Relaxed structures: WMoCuAl5

In WMoCuAl5, one Cu atom in 4 was replaced by Ni or Pd. All runs used one cell of 32 atoms, in which the atoms and the lattice relaxed.

Pd substituting for Cu in WMoCuAl5 (P4/mmm), 1 in 4, relaxed in PBE (GPAW):
{"group": "I4/mmm", "cell": {"a": 7.609, "c": 16.517}, "sites": [["Al", "8f", 0.25, 0.25, 0.25], ["Al", "16n", 0, 0.2499, 0.3794], ["Al", "16n", 0, 0.2502, 0.1181], ["Cu", "2b", 0, 0, 0.5], ["Cu", "4c", 0, 0.5, 0], ["Mo", "8h", 0.2418, 0.2418, 0.5], ["Pd", "2a", 0, 0, 0], ["W", "4d", 0, 0.5, 0.25], ["W", "4e", 0, 0, 0.2484]]}
